Crystal record: CuCNTe (P63mc)

This crystal was modelled from CuCNS (P63mc) by replacing S by Te.

How was it computed?
We optimised the atoms and lattice with plane-wave r2SCAN in VASP, keeping the symmetry. We then ran the hybrid HSE06 (VASP) on the result. For comparison we relaxed it with PBEsol (VASP) and LAK (VASP).

Computing times, on virtual CPUs of a shared Intel Xeon server
Method | k-points | One run
r2SCAN (VASP) | 9×9×3 | 7 min on 1 CPU
PBEsol (VASP) | 9×9×3 | 77 s on 1 CPU
SCAN+rVV10 (VASP) | 9×9×3 | 9.5 min on 1 CPU
LAK (VASP) | 9×9×3 | 3.1 min on 4 CPUs
TPSSh (VASP) | 5×5×2 | 2.7 min on 8 CPUs
HSE06 (VASP) | 5×5×2 | 2.8 min on 8 CPUs
HSE06+BSE (VASP) | 8×8×3 | 17 min on 16 CPUs
One run is the wall time to compute the 8-atom cell from scratch, at fixed geometry with those k-points, plus any analysis of its bands, orbitals and charges, which differs between methods. The time of a method with +BSE in its name includes its semilocal bands and screening, but not the run whose gap it borrows.

Spin-orbit coupling is left out of the properties listed below, though the crystal holds Te. The formation energy's elemental references include diamond-cubic C. Optical values are for the mean permittivity over polarisations, from direct transitions, broadened by 0.1 eV or more, and lack excitons, local fields and phonons. They have a k-mesh of their own (16×16×6), which can leave them a few per cent off. For HSE06 they come from the transitions of r2SCAN, all moved by the difference between the direct gaps, which can jump by a few tenths of an eV where that gap changes its k-point or its bands. The onset of absorption is not the band gap. In tests on known crystals, it was typically 23% too low in PBEsol and 8% too low in r2SCAN, but 9% too high with the hybrid HSE06. In tests on transparent crystals, the index at 589 nm was typically 11% too high in PBEsol and 6% too high in r2SCAN, and 3 or 4% off with the hybrid HSE06.

Where are the atoms?
The crystal is hexagonal (P63mc). Its primitive cell in fractional coordinates:
a, b, c = 4.305, 4.305, 11.594 Å; α, β, γ = 90°, 90°, 120°
C 0.3333 0.6667 0.2684
C 0.6667 0.3333 0.7684
N 0.3333 0.6667 0.1678
N 0.6667 0.3333 0.6678
Te 0.3333 0.6667 0.4449
Te 0.6667 0.3333 0.9449
Cu 0.3333 0.6667 0.0039
Cu 0.6667 0.3333 0.5039

What does the calculation predict?
Property | r2SCAN | HSE06 | PBEsol | LAK
Band gap (eV) | 1.55 | 2.42 | 1.39 | 1.54
Formation energy (eV/atom) | 0.299 | n/a | 0.375 | 0.236
Volume per atom (Å³) | 23.26 | n/a | 22.82 | 24.54
Onset of strong absorption (10 per μm), in eV | 3.03 | 3.83 | 2.70 | 3.08
Reflectance at 589 nm (%) | 19.7 | 15.7 | 21.6 | 18.2
Refractive index at 589 nm | 2.58 | 2.31 | 2.70 | 2.47

In r2SCAN the gap is direct; the valence edge is mainly Cu d and Te p. The machine-learned potential SevenNet-0 has no result, as it relaxes the crystal to another structure.

What is known of its stability?
At 0 K, PBEsol finds no imaginary vibration at the zone centre. In r2SCAN it is unstable against its elements.